Relaxed structures: SnPtSe4

In SnPtSe4, one Se atom in 24 (next to 2 Pt and 1 Sn) was replaced by S, As or Bi. All runs used one cell of 36 atoms, in which the atoms and the lattice relaxed.

SnPtSe4 (C2/m), relaxed in r2SCAN+D3(BJ) (our DFT code):
{"group": "C2/m", "cell": {"a": 11.785, "b": 3.774, "c": 6.506, "beta": 100.85}, "sites": [["Pt", "2a", 0, 0, 0], ["Se", "4i", 0.1193, 0.5, 0.8945], ["Se", "4i", 0.1292, 0, 0.3554], ["Sn", "2d", 0, 0.5, 0.5]]}

SnPtSe4 (C2/m), relaxed in rVV10 (our DFT code):
{"group": "C2/m", "cell": {"a": 11.703, "b": 3.868, "c": 6.67, "beta": 101.24}, "sites": [["Pt", "2a", 0, 0, 0], ["Se", "4i", 0.1228, 0.5, 0.8967], ["Se", "4i", 0.1333, 0, 0.3555], ["Sn", "2d", 0, 0.5, 0.5]]}

SnPtSe4 (C2/m), relaxed in r2SCAN+D3(BJ)-ATM (our DFT code):
{"group": "C2/m", "cell": {"a": 11.88, "b": 3.778, "c": 6.515, "beta": 100.7}, "sites": [["Pt", "2a", 0, 0, 0], ["Se", "4i", 0.1183, 0.5, 0.8938], ["Se", "4i", 0.1281, 0, 0.3547], ["Sn", "2d", 0, 0.5, 0.5]]}

SnPtSe4 (C2/m), relaxed in HSE06+D3(BJ) (our DFT code):
{"group": "C2/m", "cell": {"a": 11.349, "b": 3.731, "c": 6.421, "beta": 101.27}, "sites": [["Pt", "2a", 0, 0, 0], ["Se", "4i", 0.1234, 0.5, 0.8967], ["Se", "4i", 0.1338, 0, 0.3577], ["Sn", "2d", 0, 0.5, 0.5]]}

SnPtSe4 (C2/m), relaxed in optB88-vdW (CP2K):
{"group": "C2/m", "cell": {"a": 11.917, "b": 3.856, "c": 6.655, "beta": 101.07}, "sites": [["Pt", "2a", 0, 0, 0], ["Se", "4i", 0.1203, 0.5, 0.8968], ["Se", "4i", 0.1306, 0, 0.3543], ["Sn", "2d", 0, 0.5, 0.5]]}

S substituting for Se (next to 2 Pt and 1 Sn) in SnPtSe4 (C2/m), 1 in 24, relaxed in r2SCAN+D3(BJ) (our DFT code):
36
Lattice="-5.5394 4.859 6.3341 5.7552 4.6452 6.3021 5.7619 6.9172 -6.4857" pbc="T T T"
Se 5.789 8.024 -4.225
Sn 3.874 6.367 -3.284
Se 3.889 7.319 -0.773
Pt 1.968 5.858 -0.065
Pt 0.222 11.77 -0.149
Se 5.843 10.137 0.515
Se 9.603 10.063 0.51
Se 2.083 10.205 0.531
Se 3.832 4.286 0.615
S 0.087 4.504 0.643
Se 7.781 12.743 2.073
Se 4.014 12.814 2.083
Se 5.786 6.9 2.157
Se 2.024 6.987 2.182
Se -1.746 7.058 2.193
Sn 5.868 11.096 3.025
Sn 2.107 11.155 3.039
Sn 0.109 5.318 3.086
Sn 3.876 5.255 3.114
Se 1.959 3.597 4.041
Se 3.973 9.442 3.997
Se 7.704 9.372 3.986
Se 0.191 9.505 3.991
Se -1.798 3.669 4.052
Se 5.894 12.086 5.524
Se 3.904 6.209 5.618
Se 0.135 6.275 5.607
Se -3.635 6.351 5.639
Se 2.141 12.106 5.55
Pt 0.219 10.626 6.244
Pt 4.01 10.573 6.248
Pt 1.988 4.713 6.301
Pt -1.773 4.784 6.312
Se 2.092 9.073 6.938
Sn 2.099 10.042 9.438
Se 0.188 8.385 10.381

S substituting for Se (next to 2 Pt and 1 Sn) in SnPtSe4 (C2/m), 1 in 24, relaxed in rVV10 (our DFT code):
36
Lattice="-5.6767 4.8027 6.4599 5.891 4.5837 6.427 5.8978 6.9111 -6.6773" pbc="T T T"
Se 5.926 8.049 -4.369
Sn 3.965 6.351 -3.396
Se 3.977 7.314 -0.815
Pt 0.221 11.712 -0.214
Pt 2.01 5.823 -0.097
Se 5.977 10.04 0.459
Se 9.829 9.968 0.456
Se 2.125 10.113 0.478
Se 3.921 4.22 0.595
S 0.086 4.447 0.621
Se 7.961 12.706 2.051
Se 4.105 12.779 2.062
Se 5.923 6.893 2.169
Se 2.069 6.98 2.196
Se -1.79 7.053 2.207
Sn 6.003 11.016 3.036
Sn 0.109 5.268 3.127
Sn 2.15 11.08 3.053
Sn 3.966 5.207 3.161
Se 7.883 9.25 4.031
Se 4.063 9.322 4.042
Se 0.189 9.388 4.037
Se 2.002 3.508 4.12
Se -1.845 3.581 4.131
Se 2.189 12.043 5.633
Se 6.03 12.026 5.602
Se 0.134 6.247 5.717
Se 3.994 6.182 5.729
Se -3.725 6.328 5.751
Pt 0.217 10.534 6.336
Pt 4.103 10.479 6.341
Pt -1.819 4.727 6.436
Pt 2.033 4.654 6.425
Se 2.136 8.949 7.044
Sn 2.143 9.937 9.61
Se 0.186 8.24 10.588

S substituting for Se (next to 2 Pt and 1 Sn) in SnPtSe4 (C2/m), 1 in 24, relaxed in r2SCAN+D3(BJ)-ATM (our DFT code):
36
Lattice="-5.5439 4.9074 6.3502 5.7616 4.6934 6.3181 5.7682 6.9658 -6.4851" pbc="T T T"
Se 5.796 8.071 -4.222
Sn 3.878 6.414 -3.28
Se 3.894 7.368 -0.767
Pt 1.971 5.908 -0.056
Pt 0.224 11.865 -0.133
Se 5.85 10.232 0.533
Se 9.613 10.157 0.527
Se 2.087 10.3 0.548
Se 3.836 4.334 0.625
S 0.088 4.556 0.653
Se 7.79 12.839 2.091
Se 4.019 12.911 2.102
Se 5.792 6.95 2.167
Se 2.028 7.038 2.193
Se -1.747 7.11 2.204
Sn 5.875 11.193 3.045
Sn 3.88 5.303 3.126
Sn 0.11 5.37 3.098
Sn 2.11 11.249 3.06
Se 3.98 9.538 4.02
Se 7.713 9.467 4.009
Se 0.193 9.599 4.014
Se 1.96 3.646 4.054
Se -1.798 3.717 4.065
Se 5.901 12.185 5.547
Se 0.136 6.324 5.623
Se 3.909 6.256 5.633
Se 2.144 12.203 5.572
Se -3.637 6.399 5.654
Pt -1.773 4.832 6.328
Pt 1.991 4.76 6.318
Pt 0.221 10.723 6.268
Pt 4.016 10.671 6.272
Se 2.096 9.17 6.964
Sn 2.103 10.139 9.466
Se 0.19 8.48 10.41

S substituting for Se (next to 2 Pt and 1 Sn) in SnPtSe4 (C2/m), 1 in 24, relaxed in HSE06+D3(BJ) (our DFT code):
36
Lattice="-5.4799 4.648 6.2201 5.687 4.4366 6.1884 5.6939 6.6893 -6.4298" pbc="T T T"
Se 5.721 7.797 -4.195
Sn 3.827 6.149 -3.271
Se 3.839 7.09 -0.786
Pt 0.214 11.334 -0.207
Pt 1.942 5.633 -0.095
Se 9.489 9.638 0.44
Se 5.771 9.71 0.442
Se 2.052 9.779 0.461
Se 3.787 4.077 0.571
S 0.083 4.285 0.601
Se 7.685 12.304 1.989
Se 3.964 12.375 2
Se 5.718 6.679 2.102
Se -1.727 6.83 2.137
Se 1.997 6.759 2.127
Sn 2.077 10.726 2.939
Sn 5.796 10.662 2.924
Sn 3.829 5.041 3.044
Sn 0.105 5.095 3.013
Se 7.613 8.948 3.866
Se 3.92 9.018 3.876
Se 0.183 9.084 3.872
Se 1.934 3.39 3.955
Se -1.782 3.46 3.966
Se 5.821 11.644 5.395
Se 2.114 11.667 5.423
Se 3.858 5.993 5.518
Se -3.597 6.134 5.539
Se 0.13 6.056 5.504
Pt 3.959 10.139 6.104
Pt 0.21 10.198 6.101
Pt 1.963 4.505 6.188
Pt -1.756 4.576 6.198
Se 2.06 8.654 6.781
Sn 2.069 9.619 9.253
Se 0.18 7.969 10.18

S substituting for Se (next to 2 Pt and 1 Sn) in SnPtSe4 (C2/m), 1 in 24, relaxed in optB88-vdW (CP2K):
36
Lattice="-5.6601 4.8947 6.4646 5.8779 4.6763 6.4318 5.8847 6.9993 -6.6456" pbc="T T T"
Se 5.913 8.134 -4.347
Sn 3.957 6.439 -3.37
Se 3.971 7.402 -0.792
Pt 0.225 11.89 -0.178
Pt 2.006 5.914 -0.08
Se 5.966 10.224 0.49
Se 9.808 10.15 0.486
Se 2.124 10.296 0.508
Se 3.911 4.314 0.607
S 0.088 4.541 0.627
Se 7.945 12.884 2.08
Se 4.098 12.956 2.091
Se 5.909 6.981 2.179
Se -1.782 7.141 2.215
Se 2.064 7.069 2.204
Sn 0.11 5.363 3.143
Sn 5.992 11.198 3.066
Sn 2.149 11.26 3.083
Sn 3.957 5.299 3.173
Se 2 3.603 4.133
Se -1.838 3.676 4.144
Se 7.866 9.434 4.063
Se 4.057 9.506 4.074
Se 0.193 9.571 4.069
Se 6.018 12.205 5.631
Se 0.136 6.337 5.731
Se 3.987 6.27 5.741
Se 2.186 12.224 5.661
Se -3.714 6.416 5.763
Pt 2.03 4.746 6.431
Pt -1.813 4.819 6.442
Pt 0.221 10.717 6.36
Pt 4.097 10.662 6.363
Se 2.136 9.135 7.061
Sn 2.142 10.121 9.626
Se 0.19 8.426 10.604

As substituting for Se (next to 2 Pt and 1 Sn) in SnPtSe4 (C2/m), 1 in 24, relaxed in r2SCAN+D3(BJ) (our DFT code):
36
Lattice="-5.5794 4.754 6.3269 5.7911 4.5387 6.2946 5.7986 6.8565 -6.5491" pbc="T T T"
Se 5.826 7.996 -4.303
Sn 3.907 6.354 -3.313
Se 3.976 7.3 -0.827
Pt 4.003 11.539 -0.22
Pt 7.806 11.467 -0.231
Pt 2.008 5.748 -0.118
Pt 5.795 5.707 -0.132
Pt 0 0.013 0.005
As 0.083 4.303 0.529
Se 9.677 9.927 0.47
Se 5.878 9.988 0.452
Se 2.079 10.071 0.492
Se 3.88 4.213 0.566
Se 4.055 12.649 2.035
Se 7.809 12.578 2.025
Se 2.022 6.842 2.138
Se 5.822 6.804 2.135
Se -1.749 6.913 2.148
Sn 5.902 10.905 2.979
Sn 2.109 11.037 3.003
Sn 0.105 5.105 3.069
Sn 3.894 5.16 3.083
Se 7.79 9.204 3.902
Se 3.957 9.277 3.913
Se 0.189 9.372 3.932
Se 2.024 3.478 4.079
Se -1.868 3.552 4.09
Se 5.927 11.814 5.508
Se 2.09 11.984 5.49
Se 0.132 6.13 5.569
Se 3.934 6.108 5.615
Se -3.668 6.252 5.637
Pt 4.001 10.359 6.187
Se 2.077 8.895 6.882
Sn 2.112 9.842 9.399
Se 0.185 8.204 10.365

As substituting for Se (next to 2 Pt and 1 Sn) in SnPtSe4 (C2/m), 1 in 24, relaxed in rVV10 (our DFT code):
36
Lattice="-5.7155 4.7325 6.4557 5.927 4.5121 6.4227 5.9347 6.89 -6.7356" pbc="T T T"
Se 5.963 8.051 -4.444
Sn 3.998 6.369 -3.422
Se 4.071 7.336 -0.872
Pt 4.093 11.549 -0.277
Pt 7.988 11.475 -0.288
Pt 5.931 5.711 -0.162
Pt 2.05 5.759 -0.143
Pt 0 0.007 0.004
Se 9.9 9.898 0.423
Se 2.126 10.045 0.445
Se 6.013 9.965 0.408
Se 3.966 4.189 0.549
As 0.082 4.272 0.504
Se 7.992 12.613 2.012
Se 4.145 12.686 2.023
Se 5.959 6.836 2.152
Se 2.07 6.883 2.157
Se -1.796 6.956 2.168
Sn 6.038 10.903 3.001
Sn 2.154 11.028 3.023
Sn 0.105 5.092 3.109
Sn 3.983 5.152 3.133
Se 4.05 9.231 3.972
Se 7.967 9.157 3.96
Se 0.188 9.322 3.988
Se 2.072 3.426 4.163
Se -1.917 3.501 4.174
Se 6.063 11.832 5.599
Se 2.132 11.997 5.573
Se 0.132 6.135 5.679
Se 4.027 6.112 5.734
Se -3.761 6.26 5.756
Pt 4.096 10.345 6.291
Se 2.125 8.848 6.994
Sn 2.159 9.811 9.578
Se 0.184 8.129 10.572

As substituting for Se (next to 2 Pt and 1 Sn) in SnPtSe4 (C2/m), 1 in 24, relaxed in r2SCAN+D3(BJ)-ATM (our DFT code):
36
Lattice="-5.5859 4.7911 6.3427 5.7991 4.5756 6.3104 5.8065 6.8949 -6.553" pbc="T T T"
Se 5.835 8.036 -4.304
Sn 3.913 6.394 -3.312
Se 3.981 7.339 -0.822
Pt 7.817 11.542 -0.219
Pt 4.009 11.614 -0.208
Pt 5.803 5.746 -0.127
Pt 2.011 5.785 -0.113
Pt 0 0.015 0.005
As 0.084 4.342 0.537
Se 9.691 10.003 0.484
Se 2.083 10.147 0.506
Se 5.886 10.062 0.465
Se 3.886 4.25 0.573
Se 4.062 12.724 2.05
Se 7.819 12.653 2.039
Se 5.83 6.842 2.144
Se 2.025 6.878 2.146
Se -1.751 6.949 2.157
Sn 5.911 10.979 2.995
Sn 2.113 11.113 3.02
Sn 0.106 5.14 3.082
Sn 3.9 5.196 3.093
Se 7.801 9.279 3.92
Se 3.963 9.351 3.931
Se 0.19 9.449 3.951
Se 2.028 3.513 4.093
Se -1.87 3.587 4.104
Se 5.935 11.888 5.529
Se 2.094 12.06 5.51
Se 3.938 6.146 5.629
Se 0.133 6.167 5.584
Se -3.671 6.29 5.651
Pt 4.007 10.433 6.209
Se 2.08 8.97 6.905
Sn 2.116 9.915 9.425
Se 0.186 8.279 10.394

As substituting for Se (next to 2 Pt and 1 Sn) in SnPtSe4 (C2/m), 1 in 24, relaxed in HSE06+D3(BJ) (our DFT code):
36
Lattice="-5.5207 4.5606 6.2114 5.7245 4.3477 6.1794 5.732 6.6419 -6.4828" pbc="T T T"
Se 5.76 7.776 -4.264
Sn 3.861 6.14 -3.295
Se 3.93 7.083 -0.835
Pt 3.952 11.137 -0.268
Pt 7.716 11.066 -0.279
Pt 5.728 5.499 -0.156
Pt 1.991 5.549 -0.146
Pt 0 0.008 0.005
Se 9.561 9.527 0.404
Se 5.807 9.595 0.384
Se 2.054 9.669 0.425
Se 3.833 4.018 0.528
As 0.079 4.097 0.485
Se 4.005 12.237 1.963
Se 7.718 12.167 1.952
Se 1.996 6.636 2.087
Se 5.755 6.599 2.082
Se -1.731 6.707 2.097
Sn 5.832 10.505 2.886
Sn 2.079 10.63 2.905
Sn 0.101 4.91 2.996
Sn 3.849 4.967 3.015
Se 7.699 8.813 3.79
Se 3.907 8.885 3.8
Se 0.181 8.974 3.819
Se 2.001 3.295 3.991
Se -1.852 3.368 4.002
Se 5.856 11.407 5.385
Se 2.061 11.574 5.366
Se 0.128 5.932 5.469
Se 3.897 5.911 5.521
Se -3.639 6.053 5.542
Pt 3.944 9.968 6.044
Se 2.049 8.508 6.729
Sn 2.084 9.456 9.215
Se 0.177 7.824 10.158

As substituting for Se (next to 2 Pt and 1 Sn) in SnPtSe4 (C2/m), 1 in 24, relaxed in optB88-vdW (CP2K):
36
Lattice="-5.7027 4.811 6.4605 5.9173 4.591 6.4275 5.9248 6.9583 -6.7038" pbc="T T T"
Se 5.953 8.12 -4.42
Sn 3.991 6.442 -3.396
Se 4.061 7.404 -0.845
Pt 7.976 11.621 -0.252
Pt 4.089 11.695 -0.241
Pt 2.051 5.833 -0.126
Pt 5.921 5.785 -0.144
Pt 0 0.01 0.004
Se 6.005 10.114 0.438
As 0.084 4.351 0.52
Se 9.886 10.051 0.453
Se 2.124 10.198 0.475
Se 3.962 4.265 0.561
Se 7.979 12.76 2.04
Se 4.141 12.833 2.051
Se 5.949 6.908 2.162
Se -1.792 7.027 2.178
Se 2.069 6.954 2.167
Sn 6.03 11.052 3.03
Sn 0.107 5.163 3.119
Sn 3.977 5.227 3.144
Sn 2.153 11.18 3.053
Se 7.956 9.311 3.991
Se 4.045 9.385 4.002
Se 0.191 9.477 4.018
Se 2.069 3.503 4.176
Se -1.911 3.578 4.187
Se 6.055 11.98 5.628
Se 2.134 12.144 5.605
Se 0.134 6.21 5.691
Se 4.019 6.188 5.745
Se -3.749 6.335 5.767
Pt 4.088 10.498 6.313
Se 2.123 9.003 7.01
Sn 2.159 9.965 9.593
Se 0.187 8.288 10.591

Bi substituting for Se (next to 2 Pt and 1 Sn) in SnPtSe4 (C2/m), 1 in 24, relaxed in r2SCAN+D3(BJ) (our DFT code):
36
Lattice="-5.6064 4.7815 6.3455 5.8192 4.5652 6.313 5.827 6.9069 -6.5765" pbc="T T T"
Se 5.855 8.053 -4.339
Sn 3.924 6.428 -3.324
Se 4.037 7.409 -0.857
Pt 2.075 5.801 -0.152
Pt 7.849 11.546 -0.212
Pt 4.018 11.618 -0.201
Pt 5.824 5.783 -0.146
Pt 0 0.006 -0.001
Bi 0.078 4.03 0.469
Se 3.929 4.267 0.539
Se 9.728 10.011 0.479
Se 5.907 10.075 0.47
Se 2.086 10.156 0.501
Se 4.078 12.74 2.049
Se 7.844 12.669 2.038
Se 2.028 6.846 2.123
Se 5.851 6.843 2.144
Se -1.756 6.918 2.133
Sn 5.932 10.993 3
Sn 2.123 11.137 3.011
Sn 3.914 5.177 3.069
Sn 0.106 5.151 3.155
Se 7.853 9.292 3.888
Se 3.952 9.365 3.899
Se 0.191 9.482 3.933
Se 2.055 3.504 4.127
Se -1.897 3.579 4.139
Se 5.955 11.838 5.541
Se 2.061 12.121 5.478
Se 3.953 6.121 5.623
Se 0.133 6.163 5.622
Se -3.686 6.266 5.645
Pt 3.965 10.44 6.173
Se 2.058 8.978 6.874
Sn 2.121 9.886 9.404
Se 0.186 8.26 10.391

Bi substituting for Se (next to 2 Pt and 1 Sn) in SnPtSe4 (C2/m), 1 in 24, relaxed in rVV10 (our DFT code):
36
Lattice="-5.747 4.7723 6.4899 5.9602 4.5506 6.4567 5.9675 6.9133 -6.746" pbc="T T T"
Se 5.996 8.078 -4.468
Sn 4.012 6.415 -3.421
Se 4.135 7.437 -0.895
Pt 2.121 5.816 -0.154
Pt 5.965 5.786 -0.162
Pt 8.036 11.532 -0.237
Pt 4.112 11.606 -0.226
Bi 0.077 4 0.47
Se 4.018 4.245 0.539
Se 6.047 10.033 0.466
Se 9.958 9.96 0.463
Se 2.137 10.108 0.485
Se 8.037 12.693 2.055
Se 4.168 12.766 2.066
Se 2.09 6.905 2.157
Se 5.992 6.876 2.174
Se -1.815 6.979 2.168
Sn 4.007 5.167 3.134
Sn 6.072 10.987 3.058
Sn 2.174 11.113 3.058
Sn 0.107 5.168 3.212
Se 8.034 9.243 3.992
Se 4.051 9.318 4.004
Se 0.19 9.428 4.025
Se -1.939 3.532 4.238
Se 2.095 3.456 4.226
Se 2.105 12.139 5.585
Se 6.096 11.868 5.666
Se 4.047 6.123 5.753
Se 0.133 6.177 5.751
Se -3.779 6.272 5.775
Pt 6.18 16.224 6.196
Pt 4.06 10.443 6.314
Se 2.108 8.944 7.018
Sn 2.169 9.866 9.613
Se 0.185 8.194 10.627

Bi substituting for Se (next to 2 Pt and 1 Sn) in SnPtSe4 (C2/m), 1 in 24, relaxed in r2SCAN+D3(BJ)-ATM (our DFT code):
36
Lattice="-5.6125 4.8181 6.3606 5.8268 4.6016 6.3282 5.8346 6.9473 -6.5816" pbc="T T T"
Se 5.863 8.098 -4.342
Sn 3.929 6.472 -3.323
Se 4.041 7.448 -0.851
Pt 7.86 11.624 -0.201
Pt 4.024 11.697 -0.19
Pt 2.077 5.835 -0.148
Pt 5.832 5.823 -0.141
Pt 0 0.01 0
Bi 0.078 4.062 0.474
Se 3.936 4.304 0.545
Se 9.742 10.092 0.492
Se 2.089 10.237 0.513
Se 5.915 10.153 0.48
Se 2.029 6.879 2.129
Se -1.756 6.951 2.14
Se 7.854 12.747 2.051
Se 4.085 12.818 2.062
Se 5.858 6.881 2.151
Sn 5.94 11.068 3.015
Sn 2.126 11.218 3.027
Sn 3.92 5.214 3.079
Sn 0.107 5.18 3.166
Se 3.956 9.44 3.914
Se 7.865 9.366 3.903
Se 0.192 9.561 3.95
Se 2.06 3.54 4.142
Se -1.901 3.615 4.153
Se 2.066 12.198 5.499
Se 0.133 6.199 5.634
Se 3.958 6.161 5.637
Se 5.963 11.908 5.56
Se -3.69 6.306 5.659
Pt 3.971 10.511 6.192
Se 2.059 9.051 6.895
Sn 2.125 9.96 9.429
Se 0.187 8.335 10.42

Bi substituting for Se (next to 2 Pt and 1 Sn) in SnPtSe4 (C2/m), 1 in 24, relaxed in HSE06+D3(BJ) (our DFT code):
36
Lattice="-5.5445 4.5902 6.2291 5.7495 4.3764 6.197 5.7573 6.694 -6.5083" pbc="T T T"
Se 5.785 7.817 -4.297
Sn 3.875 6.199 -3.305
Se 3.995 7.193 -0.872
Pt 7.752 11.142 -0.26
Pt 2.057 5.62 -0.178
Pt 5.754 5.572 -0.169
Pt 3.968 11.214 -0.25
Bi 0.075 3.871 0.447
Se 9.605 9.605 0.409
Se 2.062 9.747 0.43
Se 5.833 9.68 0.406
Se 3.872 4.073 0.501
Se 4.019 12.327 1.976
Se 7.755 12.257 1.965
Se 5.781 6.635 2.091
Se -1.747 6.734 2.086
Se 2.013 6.663 2.075
Sn 5.858 10.6 2.908
Sn 2.094 10.718 2.913
Sn 3.865 4.98 2.996
Sn 0.103 4.998 3.092
Se 7.75 8.901 3.783
Se 3.908 8.974 3.793
Se 0.183 9.073 3.824
Se 2.02 3.326 4.03
Se -1.87 3.4 4.041
Se 2.024 11.716 5.347
Se 5.881 11.455 5.413
Se 3.909 5.913 5.522
Se 0.129 5.973 5.538
Se -3.651 6.056 5.544
Pt 5.962 15.649 5.915
Pt 3.906 10.07 6.031
Se 2.037 8.593 6.719
Sn 2.093 9.498 9.214
Se 0.178 7.877 10.178

Bi substituting for Se (next to 2 Pt and 1 Sn) in SnPtSe4 (C2/m), 1 in 24, relaxed in optB88-vdW (CP2K):
36
Lattice="-5.7328 4.8463 6.4867 5.9488 4.6251 6.4536 5.9565 7.008 -6.7301" pbc="T T T"
Se 5.985 8.174 -4.457
Sn 4.007 6.515 -3.407
Se 4.122 7.516 -0.872
Pt 2.121 5.896 -0.153
Pt 5.954 5.871 -0.155
Pt 8.022 11.702 -0.224
Pt 4.107 11.776 -0.213
Bi 0.079 4.088 0.472
Se 4.016 4.328 0.536
Se 9.942 10.138 0.471
Se 6.037 10.204 0.468
Se 2.133 10.286 0.493
Se 4.165 12.932 2.071
Se 8.021 12.859 2.06
Se -1.807 7.046 2.168
Se 2.084 6.973 2.157
Se 5.981 6.954 2.176
Sn 4 5.247 3.134
Sn 6.063 11.151 3.063
Sn 2.172 11.288 3.069
Sn 0.108 5.221 3.215
Se 8.025 9.41 3.993
Se 4.041 9.486 4.004
Se 0.193 9.6 4.032
Se 2.096 3.532 4.233
Se -1.937 3.608 4.244
Se 2.11 12.292 5.604
Se 6.087 12.021 5.673
Se 0.135 6.245 5.752
Se 4.037 6.198 5.758
Se -3.767 6.346 5.78
Pt 6.172 16.476 6.208
Pt 4.051 10.598 6.312
Se 2.103 9.102 7.012
Sn 2.168 10.02 9.61
Se 0.188 8.354 10.631
